Relaxed structures: In2AlAs2Sb

In In2AlAs2Sb, one As atom in 12 (next to 1 Al and 3 In) was replaced by Si, S or Te. All runs used one cell of 36 atoms, in which the atoms and the lattice relaxed.

In2AlAs2Sb (Cm), relaxed in LDA (CP2K):
{"group": "Cm", "cell": {"a": 14.16, "b": 4.271, "c": 6.031, "beta": 115.0}, "sites": [["Al", "2a", 0.4914, 0, 0.2304], ["As", "2a", 0.3419, 0, 0.3296], ["As", "2a", 0.498, 0.5, 0.0234], ["In", "2a", 0.1649, 0, 0.9371], ["In", "2a", 0.344, 0.5, 0.5843], ["Sb", "2a", 0.1598, 0.5, 0.6453]]}

Si substituting for As (next to 1 Al and 3 In) in In2AlAs2Sb (Cm), 1 in 12, relaxed in r2SCAN (our DFT code):
36
Lattice="-4.5553 -6.3814 -5.5745 4.5553 -6.3814 5.5745 -5.2429 0 11.179" pbc="T T T"
In -4.635 -6.381 -0.21
As -0.077 -8.515 0.11
As -0.077 -4.248 0.11
Al -0.745 -10.633 1.274
Al -0.75 -6.381 1.265
Al -0.745 -2.13 1.274
As -3.132 -10.625 1.849
Si -3.095 -6.381 1.83
As -3.132 -2.137 1.849
In -3.729 -8.427 3.245
In -3.729 -4.336 3.245
Sb 0.581 -10.664 3.586
Sb 0.6 -6.381 3.583
Sb 0.581 -2.099 3.586
In -0.108 -8.517 5.27
In -7.273 -6.381 5.264
In -0.108 -4.245 5.27
As -2.724 -8.521 5.716
As 4.469 -6.381 5.693
As -2.724 -4.242 5.716
Al -3.353 -10.643 6.886
Al -3.354 -6.381 6.871
Al -3.353 -2.119 6.886
As -5.75 -10.635 7.434
As -5.75 -6.381 7.43
As -5.75 -2.128 7.434
In 0.786 -6.381 8.841
In -6.408 -8.507 8.868
In -6.408 -4.255 8.868
Sb -1.985 -10.634 9.178
Sb -2.017 -6.381 9.177
Sb -1.985 -2.129 9.178
In -2.717 -8.521 10.845
In -2.717 -4.242 10.845
As 1.831 -6.381 11.273
In -1.843 -6.381 14.445

Si substituting for As (next to 1 Al and 3 In) in In2AlAs2Sb (Cm), 1 in 12, relaxed in PBEsol (our DFT code):
36
Lattice="-4.5299 -6.3739 -5.5414 4.5299 -6.3739 5.5414 -5.2228 0 11.12" pbc="T T T"
In -4.615 -6.374 -0.21
As -0.072 -8.505 0.11
As -0.072 -4.243 0.11
Al -0.745 -6.374 1.249
Al -0.74 -10.62 1.263
Al -0.74 -2.128 1.263
As -3.124 -10.61 1.844
Si -3.083 -6.374 1.826
As -3.124 -2.138 1.844
In -3.708 -8.417 3.23
In -3.708 -4.331 3.23
Sb 0.574 -10.655 3.573
Sb 0.588 -6.374 3.566
Sb 0.574 -2.093 3.573
In -0.11 -8.509 5.234
In -7.237 -6.374 5.232
In -0.11 -4.239 5.234
As -2.713 -8.513 5.688
As 4.447 -6.374 5.66
As -2.713 -4.235 5.688
Al -3.341 -6.374 6.832
Al -3.34 -10.633 6.852
Al -3.34 -2.115 6.852
As -5.734 -10.623 7.403
As -5.733 -6.374 7.398
As -5.734 -2.125 7.403
In -6.383 -8.497 8.822
In 0.776 -6.374 8.786
In -6.383 -4.25 8.822
Sb -1.973 -10.623 9.132
Sb -2.01 -6.374 9.131
Sb -1.973 -2.125 9.132
In -2.704 -8.512 10.777
In -2.704 -4.236 10.777
As 1.816 -6.374 11.209
In -1.846 -6.374 14.367

Si substituting for As (next to 1 Al and 3 In) in In2AlAs2Sb (Cm), 1 in 12, relaxed in HSE06 (our DFT code):
36
Lattice="-4.5661 -6.3808 -5.5806 4.5661 -6.3808 5.5806 -5.2238 0 11.1655" pbc="T T T"
In -4.635 -6.381 -0.223
As -0.078 -8.512 0.107
As -0.078 -4.25 0.107
Al -0.741 -10.632 1.279
Al -0.751 -6.381 1.276
Al -0.741 -2.13 1.279
As -3.137 -10.625 1.842
Si -3.104 -6.381 1.826
As -3.137 -2.137 1.842
In -3.726 -8.431 3.24
In -3.726 -4.33 3.24
Sb 0.59 -10.663 3.585
Sb 0.613 -6.381 3.582
Sb 0.59 -2.099 3.585
In -0.093 -8.516 5.263
In -7.263 -6.381 5.252
In -0.093 -4.245 5.263
As -2.709 -8.52 5.702
As 4.481 -6.381 5.694
As -2.709 -4.242 5.702
Al -3.339 -10.643 6.879
Al -3.338 -6.381 6.866
Al -3.339 -2.119 6.879
As -5.742 -10.633 7.421
As -5.741 -6.381 7.417
As -5.742 -2.129 7.421
In 0.798 -6.381 8.839
In -6.396 -8.506 8.856
In -6.396 -4.256 8.856
Sb -1.969 -10.633 9.168
Sb -2.002 -6.381 9.172
Sb -1.969 -2.128 9.168
In -2.699 -8.52 10.839
In -2.699 -4.241 10.839
As 1.855 -6.381 11.265
In -1.817 -6.381 14.438

Si substituting for As (next to 1 Al and 3 In) in In2AlAs2Sb (Cm), 1 in 12, relaxed in LDA (CP2K):
36
Lattice="-4.4935 -6.3317 -5.4954 4.4935 -6.3317 5.4954 -5.1875 0 11.0331" pbc="T T T"
In -4.576 -6.332 -0.215
As -0.073 -8.447 0.114
As -0.073 -4.216 0.114
Al -0.741 -6.332 1.244
Al -0.732 -10.55 1.257
Al -0.732 -2.114 1.257
As -3.098 -10.539 1.831
Si -3.06 -6.332 1.811
As -3.098 -2.125 1.831
In -3.689 -8.36 3.204
In -3.689 -4.303 3.204
Sb 0.57 -10.582 3.545
Sb 0.582 -6.332 3.537
Sb 0.57 -2.081 3.545
In -0.11 -8.451 5.187
In -7.185 -6.332 5.188
In -0.11 -4.212 5.187
As -2.695 -8.455 5.645
As 4.409 -6.332 5.617
As -2.695 -4.208 5.645
Al -3.313 -10.562 6.8
Al -3.316 -6.332 6.781
Al -3.313 -2.101 6.8
As -5.689 -10.553 7.345
As -5.689 -6.332 7.341
As -5.689 -2.11 7.345
In 0.762 -6.332 8.716
In -6.339 -8.442 8.754
In -6.339 -4.222 8.754
Sb -1.964 -10.553 9.061
Sb -2 -6.332 9.06
Sb -1.964 -2.11 9.061
In -2.687 -8.455 10.687
In -2.687 -4.209 10.687
As 1.8 -6.332 11.123
In -1.841 -6.332 14.251

S substituting for As (next to 1 Al and 3 In) in In2AlAs2Sb (Cm), 1 in 12, relaxed in r2SCAN (our DFT code):
36
Lattice="-4.5919 -6.4647 -5.5842 4.5919 -6.4647 5.5842 -5.1541 0 11.0911" pbc="T T T"
In -4.644 -6.465 -0.415
As -0.113 -8.609 0.141
As -0.113 -4.321 0.141
Al -0.704 -10.781 1.281
Al -0.768 -6.465 1.302
Al -0.704 -2.148 1.281
As -3.101 -10.777 1.803
S -3.074 -6.465 1.808
As -3.101 -2.152 1.803
In -3.75 -8.664 3.25
In -3.75 -4.266 3.25
Sb 0.646 -10.756 3.585
Sb 0.602 -6.465 3.577
Sb 0.646 -2.173 3.585
In -0.045 -8.613 5.221
In -7.226 -6.465 5.184
In -0.045 -4.316 5.221
As -2.662 -8.604 5.666
As 4.492 -6.465 5.7
As -2.662 -4.326 5.666
Al -3.302 -10.767 6.812
Al -3.302 -6.465 6.832
Al -3.302 -2.162 6.812
As -5.69 -10.774 7.355
As -5.692 -6.465 7.353
As -5.69 -2.156 7.355
In -6.295 -8.618 8.778
In 0.862 -6.465 8.83
In -6.295 -4.311 8.778
Sb -1.965 -10.779 9.118
Sb -1.948 -6.465 9.129
Sb -1.965 -2.151 9.118
In -2.633 -8.61 10.773
In -2.633 -4.32 10.773
As 1.936 -6.465 11.271
In -1.733 -6.465 14.351

S substituting for As (next to 1 Al and 3 In) in In2AlAs2Sb (Cm), 1 in 12, relaxed in PBEsol (our DFT code):
36
Lattice="-4.5737 -6.4478 -5.5578 4.5737 -6.4478 5.5578 -5.1332 0 11.0382" pbc="T T T"
In -4.615 -6.448 -0.412
As -0.111 -8.586 0.141
As -0.111 -4.309 0.141
Al -0.699 -10.754 1.275
Al -0.771 -6.448 1.296
Al -0.699 -2.142 1.275
As -3.094 -10.75 1.796
S -3.081 -6.448 1.802
As -3.094 -2.146 1.796
In -3.739 -8.635 3.23
In -3.739 -4.26 3.23
Sb 0.649 -10.725 3.572
Sb 0.603 -6.448 3.561
Sb 0.649 -2.171 3.572
In -0.044 -8.589 5.196
In -7.198 -6.448 5.156
In -0.044 -4.307 5.196
As -2.649 -8.579 5.634
As -2.649 -4.317 5.634
As 4.475 -6.448 5.672
As -2.634 0 5.664
Al -3.287 -10.737 6.773
Al -3.287 -6.448 6.799
Al -3.287 -2.159 6.773
As -5.673 -10.746 7.32
As -5.677 -6.448 7.319
As -5.673 -2.15 7.32
In -6.265 -8.597 8.736
In -6.265 -4.299 8.736
In 0.865 -6.448 8.795
Sb -1.961 -10.749 9.076
Sb -1.934 -6.448 9.088
Sb -1.961 -2.147 9.076
In -2.623 -8.585 10.721
In -2.623 -4.311 10.721
In -1.724 -6.448 14.282

S substituting for As (next to 1 Al and 3 In) in In2AlAs2Sb (Cm), 1 in 12, relaxed in HSE06 (our DFT code):
36
Lattice="-4.5725 -6.4843 -5.5582 4.5725 -6.4843 5.5582 -5.1672 0 11.0681" pbc="T T T"
In -4.636 -6.484 -0.411
As -0.114 -8.635 0.141
As -0.114 -4.333 0.141
Al -0.708 -10.814 1.276
Al -0.773 -6.484 1.288
Al -0.708 -2.154 1.276
As -3.105 -10.813 1.809
S -3.077 -6.484 1.797
As -3.105 -2.155 1.809
In -3.743 -8.68 3.229
In -3.743 -4.289 3.229
Sb 0.639 -10.789 3.58
Sb 0.593 -6.484 3.57
Sb 0.639 -2.179 3.58
In -0.058 -8.639 5.2
In -7.22 -6.484 5.178
In -0.058 -4.329 5.2
As -2.669 -8.635 5.656
As 4.475 -6.484 5.677
As -2.669 -4.334 5.656
Al -3.302 -10.803 6.805
Al -3.301 -6.484 6.82
Al -3.302 -2.166 6.805
As -5.697 -10.808 7.351
As -5.697 -6.484 7.351
As -5.697 -2.16 7.351
In -6.301 -8.645 8.76
In 0.833 -6.484 8.792
In -6.301 -4.324 8.76
Sb -1.972 -10.811 9.11
Sb -1.967 -6.484 9.123
Sb -1.972 -2.157 9.11
In -2.653 -8.642 10.741
In -2.653 -4.327 10.741
As 1.91 -6.484 11.23
In -1.761 -6.484 14.311

S substituting for As (next to 1 Al and 3 In) in In2AlAs2Sb (Cm), 1 in 12, relaxed in LDA (CP2K):
36
Lattice="-4.5366 -6.4026 -5.5097 4.5366 -6.4026 5.5097 -5.1005 0 10.9501" pbc="T T T"
In -4.579 -6.403 -0.399
As -0.109 -8.528 0.142
As -0.109 -4.277 0.142
Al -0.692 -10.679 1.268
Al -0.759 -6.403 1.285
Al -0.692 -2.126 1.268
As -3.068 -10.675 1.782
S -3.056 -6.403 1.789
As -3.068 -2.131 1.782
In -3.712 -8.571 3.202
In -3.712 -4.234 3.202
Sb 0.639 -10.654 3.545
Sb 0.592 -6.403 3.533
Sb 0.639 -2.152 3.545
In -0.047 -8.53 5.148
In -7.146 -6.403 5.11
In -0.047 -4.275 5.148
As -2.633 -8.519 5.593
As 4.439 -6.403 5.625
As -2.633 -4.286 5.593
As -2.62 0 5.622
Al -3.266 -10.662 6.723
Al -3.264 -6.403 6.747
Al -3.266 -2.143 6.723
As -5.633 -10.671 7.263
As -5.635 -6.403 7.261
As -5.633 -2.135 7.263
In -6.231 -8.536 8.667
In 0.85 -6.403 8.721
In -6.231 -4.27 8.667
Sb -1.949 -10.673 9.001
Sb -1.926 -6.403 9.014
Sb -1.949 -2.132 9.001
In -2.607 -8.526 10.628
In -2.607 -4.279 10.628
In -1.726 -6.403 14.165

Te substituting for As (next to 1 Al and 3 In) in In2AlAs2Sb (Cm), 1 in 12, relaxed in r2SCAN (our DFT code):
36
Lattice="-4.6226 -6.5006 -5.6174 4.6226 -6.5006 5.6174 -5.1927 0 11.1603" pbc="T T T"
In -4.822 -6.501 -0.597
As -0.073 -8.675 0.105
As -0.073 -4.326 0.105
Al -0.707 -10.829 1.279
Al -0.541 -6.501 1.259
Al -0.707 -2.172 1.279
As -3.12 -10.86 1.801
Te -3.165 -6.501 1.813
As -3.12 -2.141 1.801
In -3.833 -8.866 3.375
In -3.833 -4.135 3.375
Sb 0.649 -10.794 3.572
Sb 0.66 -6.501 3.629
Sb 0.649 -2.207 3.572
In -0.054 -8.671 5.248
In -7.271 -6.501 5.245
In -0.054 -4.33 5.248
As -2.675 -8.672 5.745
As 4.535 -6.501 5.748
As -2.675 -4.329 5.745
Al -3.327 -10.834 6.883
Al -3.33 -6.501 6.882
Al -3.327 -2.167 6.883
As -5.729 -10.837 7.408
As -5.728 -6.501 7.405
As -5.729 -2.164 7.408
In -6.336 -8.663 8.823
In -6.336 -4.338 8.823
In 0.831 -6.501 8.851
Sb -2.006 -10.842 9.204
Sb -1.976 -6.501 9.182
Sb -2.006 -2.159 9.204
In -2.633 -8.661 10.836
In -2.633 -4.34 10.836
As 1.875 -6.501 11.316
In -1.712 -6.501 14.459

Te substituting for As (next to 1 Al and 3 In) in In2AlAs2Sb (Cm), 1 in 12, relaxed in PBEsol (our DFT code):
36
Lattice="-4.6049 -6.4841 -5.582 4.6049 -6.4841 5.582 -5.1812 0 11.0969" pbc="T T T"
In -4.801 -6.484 -0.59
As -0.07 -8.655 0.105
As -0.07 -4.313 0.105
Al -0.705 -10.802 1.271
Al -0.541 -6.484 1.252
Al -0.705 -2.166 1.271
As -3.116 -10.834 1.793
Te -3.161 -6.484 1.806
As -3.116 -2.134 1.793
In -3.824 -8.839 3.353
In -3.824 -4.129 3.353
Sb 0.653 -10.765 3.555
Sb 0.661 -6.484 3.613
Sb 0.653 -2.204 3.555
In -0.058 -8.649 5.216
In -7.253 -6.484 5.217
In -0.058 -4.319 5.216
As -2.665 -8.649 5.712
As 4.52 -6.484 5.713
As -2.665 -4.32 5.712
Al -3.319 -10.806 6.838
Al -3.323 -6.484 6.84
Al -3.319 -2.162 6.838
As -5.719 -10.81 7.367
As -5.718 -6.484 7.366
As -5.719 -2.158 7.367
In -6.319 -8.642 8.773
In 0.824 -6.484 8.799
In -6.319 -4.326 8.773
Sb -1.971 -6.484 9.132
Sb -2.004 -10.815 9.153
Sb -2.004 -2.153 9.153
In -2.632 -8.639 10.772
In -2.632 -4.33 10.772
As 1.868 -6.484 11.248
In -1.713 -6.484 14.373

Te substituting for As (next to 1 Al and 3 In) in In2AlAs2Sb (Cm), 1 in 12, relaxed in r2SCAN+D3(BJ) (our DFT code):
36
Lattice="-4.6005 -6.4675 -5.5897 4.6005 -6.4675 5.5897 -5.1658 0 11.1036" pbc="T T T"
In -4.798 -6.468 -0.592
As -0.074 -8.631 0.105
As -0.074 -4.304 0.105
Al -0.701 -10.774 1.27
Al -0.537 -6.468 1.251
Al -0.701 -2.161 1.27
As -3.103 -10.804 1.792
Te -3.151 -6.468 1.805
As -3.103 -2.131 1.792
In -3.813 -8.82 3.358
In -3.813 -4.115 3.358
Sb 0.647 -10.738 3.553
Sb 0.656 -6.468 3.61
Sb 0.647 -2.197 3.553
In -0.053 -8.627 5.224
In -7.235 -6.468 5.22
In -0.053 -4.308 5.224
As -2.661 -8.628 5.718
As 4.513 -6.468 5.72
As -2.661 -4.307 5.718
Al -3.309 -10.779 6.845
Al -3.313 -6.468 6.845
Al -3.309 -2.156 6.845
As -5.7 -10.782 7.37
As -5.699 -6.468 7.368
As -5.7 -2.153 7.37
In -6.304 -8.619 8.778
In 0.829 -6.468 8.807
In -6.304 -4.316 8.778
Sb -1.965 -6.468 9.134
Sb -1.995 -10.788 9.155
Sb -1.995 -2.147 9.155
In -2.619 -8.617 10.783
In -2.619 -4.318 10.783
As 1.866 -6.468 11.261
In -1.703 -6.468 14.386

Te substituting for As (next to 1 Al and 3 In) in In2AlAs2Sb (Cm), 1 in 12, relaxed in HSE06 (our DFT code):
36
Lattice="-4.6123 -6.5186 -5.5927 4.6123 -6.5186 5.5927 -5.1958 0 11.1234" pbc="T T T"
In -4.811 -6.519 -0.588
As -0.073 -8.701 0.106
As -0.073 -4.336 0.106
Al -0.535 -6.519 1.249
Al -0.703 -10.861 1.272
Al -0.703 -2.176 1.272
As -3.12 -10.891 1.802
Te -3.156 -6.519 1.819
As -3.12 -2.146 1.802
In -3.836 -8.889 3.359
In -3.836 -4.148 3.359
Sb 0.646 -10.826 3.569
Sb 0.658 -6.519 3.62
Sb 0.646 -2.212 3.569
In -0.058 -8.693 5.224
In -7.267 -6.519 5.227
In -0.058 -4.344 5.224
As -2.675 -8.696 5.723
As 4.527 -6.519 5.723
As -2.675 -4.341 5.723
Al -3.325 -10.863 6.853
Al -3.328 -6.519 6.854
Al -3.325 -2.174 6.853
As -5.729 -10.867 7.389
As -5.729 -6.519 7.387
As -5.729 -2.171 7.389
In -6.339 -8.688 8.792
In 0.817 -6.519 8.815
In -6.339 -4.349 8.792
Sb -2.014 -10.872 9.177
Sb -1.986 -6.519 9.157
Sb -2.014 -2.166 9.177
In -2.641 -8.684 10.796
In -2.641 -4.353 10.796
As 1.868 -6.519 11.273
In -1.723 -6.519 14.402

Te substituting for As (next to 1 Al and 3 In) in In2AlAs2Sb (Cm), 1 in 12, relaxed in LDA (CP2K):
36
Lattice="-4.5686 -6.4388 -5.5349 4.5686 -6.4388 5.5349 -5.1478 0 11.0094" pbc="T T T"
In -4.764 -6.439 -0.583
As -0.07 -8.594 0.106
As -0.07 -4.283 0.106
Al -0.536 -6.439 1.244
Al -0.698 -10.727 1.263
Al -0.698 -2.151 1.263
As -3.091 -10.759 1.778
Te -3.136 -6.439 1.793
As -3.091 -2.118 1.778
In -3.799 -8.776 3.325
In -3.799 -4.101 3.325
Sb 0.644 -10.691 3.527
Sb 0.644 -2.186 3.527
Sb 0.653 -6.439 3.584
In -0.059 -8.589 5.169
In -7.2 -6.439 5.171
In -0.059 -4.289 5.169
As -2.648 -8.588 5.67
As 4.485 -6.439 5.667
As -2.648 -4.289 5.67
Al -3.296 -10.729 6.788
Al -3.3 -6.439 6.789
Al -3.296 -2.148 6.788
As -5.678 -10.734 7.31
As -5.677 -6.439 7.308
As -5.678 -2.143 7.31
In -6.283 -8.581 8.704
In 0.811 -6.439 8.729
In -6.283 -4.296 8.704
Sb -1.993 -10.739 9.08
Sb -1.96 -6.439 9.059
Sb -1.993 -2.139 9.08
In -2.616 -8.578 10.681
In -2.616 -4.3 10.681
As 1.849 -6.439 11.161
In -1.712 -6.439 14.257
